Trigonal SrMg2Ta2O8 from first principles

This crystal was built from Sr3V2O8 (R-3m) by replacing 66.7% of the Sr by Mg in an ordered pattern, then replacing V by Ta.

How was it computed?
The geometry is from HSE06 (VASP, 520 eV cutoff) under symmetry constraints. Values from r2SCAN (VASP) and the machine-learned potential SevenNet-l3i5 follow a separate relaxation.

Computing times, on virtual CPUs of a shared Intel Xeon server
Method | k-points | One run
HSE06 (VASP) | 3×3×3 | 5.7 min on 16 CPUs
r2SCAN (VASP) | 5×5×5 | 4.7 min on 1 CPU
r2SCAN+rVV10 (VASP) | 5×5×5 | 7.6 min on 1 CPU
r2SCAN-L (VASP) | 5×5×5 | 3.7 min on 1 CPU
PBE0 (VASP) | 3×3×3 | 4.8 min on 12 CPUs
HSE06+BSE (VASP) | 5×5×5 | 20 min on 16 CPUs
SevenNet-l3i5 | n/a | under 1 s on 1 CPU
One run is the wall time to compute the 13-atom cell from scratch, at fixed geometry with those k-points, plus any analysis of its bands, orbitals and charges, which differs between methods. Semilocal runs correct the energies, forces and stresses of HSE06 (VASP) for a coarse k-mesh, and a single run's time leaves them out. The time of a method with +BSE in its name includes its semilocal bands and screening, but not the run whose gap it borrows.

A machine-learned potential finds that this structure, once disturbed, distorts and gains at least 197 meV per atom. The HSE06 k-mesh is coarse, which can put its gap about 0.05 eV off.

Where are the atoms?
The crystal is trigonal (R3m). Its primitive cell in extended XYZ format, in Å:
13
Lattice="2.982 5.165 0 -2.982 5.165 0 0 -3.4434 5.8982" pbc="T T T"
O 0 0 5.022
O 0 6.887 0.634
O 1.586 2.527 4.475
O -1.529 4.326 1.645
O 0 5.275 4.475
O 0 1.678 1.645
O -1.586 2.527 4.475
O 1.529 4.326 1.645
Ta 0 3.443 0.955
Ta 0 3.443 4.782
Mg 0 6.887 5.803
Mg 0 0 2.931
Sr 0 6.887 2.799

Sr has 4 O at 2.16 to 2.33 Å; Ta has 4 O at 1.75 to 1.90 Å.

What is known of its stability?
At 0 K, SevenNet-l3i5 finds it unstable, with imaginary vibration at the zone centre (down to 106i cm⁻¹).

What does the calculation predict?
Method | Band gap (eV) | Formation energy (eV/atom) | Volume per atom (Å³) | Harmonic-mean electron mass (m_e)
HSE06 | 5.01 | −2.721 | 13.98 | n/a
r2SCAN | 4.04 | −2.883 | 13.94 | 0.506
SevenNet-l3i5 | n/a | n/a | 14.33 | n/a

In HSE06 the gap is nearly direct; the conduction edge is mainly O s and Mg s. Excitons were added by the Bethe-Salpeter equation (HSE06+BSE, in VASP), on PBEsol bands moved rigidly to the gap of HSE06. The equation's k-mesh and limited bands can put its refractive index 5% off, or 10% near the absorption edge. HSE06's gap is often 1 to 3 eV too narrow in a wide-gap crystal, and about 1 eV in a thin film, which puts the excitons too low by as much, and an index up to 15% too high. In HSE06+BSE, the mean refractive index at 589 nm is 1.96.